Monoclinic Lu2TaNbO8 from first principles

Lu2TaNbO8 was modelled from ScTaO4 (P2/c) by replacing 50% of the Ta by Nb in an ordered pattern, then replacing Sc by Lu.

We optimised the atoms and lattice with plane-wave PBE in our DFT code, keeping the symmetry. We then ran mBJ (VASP) on the result. For comparison we relaxed it with the machine-learned potential MACE-MPA-0.

Computing times, on virtual CPUs of a shared Intel Xeon (Granite Rapids) server
Method | k-points | One run
PBE (our DFT code) | 5×4×5 | 2.5 min on 1 CPU
mBJ (VASP) | 5×4×5 | not given
MACE-MPA-0 | n/a | under 1 s on 1 CPU
One run is the wall time to compute the 12-atom cell from scratch, at fixed geometry with those k-points, plus any analysis of its bands, orbitals and charges, which differs between methods.

In PBE, the valence edge lies off the points of symmetry and was only roughly located, which at times puts the hole mass 10% or more off.

The crystal is monoclinic (P2). Its primitive cell in POSCAR format:
Lu2TaNbO8
1.0
5.0472 0 -0.1042
0 5.7269 0
-0.2425 0 5.2449
O Lu Nb Ta
8 2 1 1
Direct
0.2193 0.9089 0.4644
0.257 0.3911 0.3969
0.7807 0.9089 0.0356
0.7436 0.607 0.6017
0.743 0.3911 0.1031
0.2172 0.0899 0.9633
0.2564 0.607 0.8983
0.7828 0.0899 0.5367
0.5 0.7077 0.25
0.5 0.2952 0.75
0 0.1859 0.25
0 0.8174 0.75

Lu has 6 O at 2.19 to 2.35 Å; Ta has 6 O at 1.90 to 2.17 Å; Nb has 6 O at 1.88 to 2.20 Å.

Band gap (eV): PBE gives 3.76, mBJ gives 4.58
Formation energy (eV/atom): PBE gives −3.159, MACE-MPA-0 gives −3.382
Volume per atom (Å³): PBE gives 12.62, MACE-MPA-0 gives 12.66
Bulk modulus (GPa): PBE gives 94, MACE-MPA-0 gives 121
Harmonic-mean hole mass (m_e): PBE gives 1.99, mBJ gives 2.46
Shear modulus (GPa): PBE gives 43, MACE-MPA-0 gives 52

In PBE the gap is indirect; the valence edge is mainly O p; the conduction edge is mainly Nb d.

At 0 K, PBE finds no imaginary vibration at the zone centre.